Relaxed structures: SiC

The amount of Ga in SiC was varied, by putting it in place of one Si atom (site 1 of 7) in cells of 42 and 14 atoms. In each cell the atoms and the lattice relaxed.

Ga substituting for Si (site 1 of 7) in SiC (R3m), 4.76% Ga, relaxed in PBEsol (VASP):
42
Lattice="0.0002 5.3502 -0.0005 -4.6331 2.6749 -0.001 -1.5414 0.8899 17.6952" pbc="T T T"
Si -4.633 2.676 0.007
Si -1.543 2.674 0.008
Si -3.089 5.349 0.007
C -3.088 3.566 0.632
C -4.633 6.243 0.631
C -1.545 6.241 0.632
Si -1.544 0.891 2.525
Si -3.088 3.566 2.524
Si -4.632 6.242 2.524
C -3.087 1.783 3.141
C -4.633 4.458 3.141
C -1.543 4.457 3.141
Si -3.085 1.784 5.044
Si -4.635 4.459 5.043
Si -1.544 4.455 5.044
C -3.095 3.571 5.662
C -4.625 6.246 5.662
C -1.544 6.233 5.662
Si -1.544 0.893 7.567
Si -3.086 3.565 7.566
Si -4.634 6.24 7.566
C -1.544 2.675 8.099
C -4.632 2.675 8.204
C -3.088 5.35 8.204
Si -4.632 2.675 10.109
Ga -1.543 2.674 10.097
Si -3.088 5.349 10.109
C -4.55 4.41 10.783
C -1.543 4.553 10.783
C -3.17 7.085 10.783
Si -4.618 4.45 12.653
Si -1.542 4.471 12.653
Si -3.098 7.125 12.653
C -4.631 2.673 13.311
C -1.542 2.674 13.278
C -3.086 5.349 13.311
Si -4.63 2.673 15.191
Si -1.541 2.673 15.175
Si -3.085 5.348 15.191
C -1.541 0.892 15.814
C -3.084 3.564 15.814
C -4.632 6.239 15.813

Ga substituting for Si (site 1 of 7) in SiC (R3m), 14.3% Ga, spin-polarized, relaxed in PBEsol (VASP):
14
Lattice="-1.5443 2.6748 0 1.5443 2.6748 0 -1.5443 -0.8916 -17.9837" pbc="T T T"
Si 0 1.783 -17.956
C -1.544 2.675 -17.331
Si -1.544 2.675 -15.439
C -1.544 0.892 -14.819
Si -1.544 0.892 -12.917
C -1.544 2.675 -12.294
Si -1.544 2.675 -10.388
C 0 1.783 -9.789
Ga 0 1.783 -7.803
C 0 3.566 -6.883
Si 0 3.566 -5.024
C 0 1.783 -4.378
Si 0 1.783 -2.49
C -1.544 2.675 -1.862
